Relaxed structures: K4SeTe

The amount of I in K4SeTe was varied, by putting it in place of one Se atom in cells of 42 and 24 atoms. In each cell the atoms and the lattice relaxed.

I substituting for Se in K4SeTe (R-3m), 14.3% I, relaxed in PBEsol (GPAW):
{"group": "R-3", "cell": {"a": 14.818, "c": 27.291}, "sites": [["I", "3b", 0, 0, 0.5], ["K", "6c", 0, 0, 0.1291], ["K", "6c", 0, 0, 0.3716], ["K", "18f", 0.0442, 0.2359, 0.0457], ["K", "18f", 0.0501, 0.2396, 0.2881], ["K", "18f", 0.0502, 0.2371, 0.7942], ["K", "18f", 0.0525, 0.258, 0.539], ["Se", "18f", 0.046, 0.2359, 0.1671], ["Te", "3a", 0, 0, 0], ["Te", "18f", 0.0498, 0.2391, 0.666]]}

I substituting for Se in K4SeTe (R-3m), 25% I, relaxed in PBEsol (GPAW):
{"group": "R-3m", "cell": {"a": 11.284, "c": 27.486}, "sites": [["I", "3a", 0, 0, 0], ["K", "6c", 0, 0, 0.1293], ["K", "6c", 0, 0, 0.374], ["K", "18h", 0.0046, 0.5023, 0.1214], ["K", "18h", 0.0259, 0.513, 0.3732], ["Se", "9e", 0, 0.5, 0], ["Te", "3b", 0, 0, 0.5], ["Te", "9d", 0, 0.5, 0.5]]}
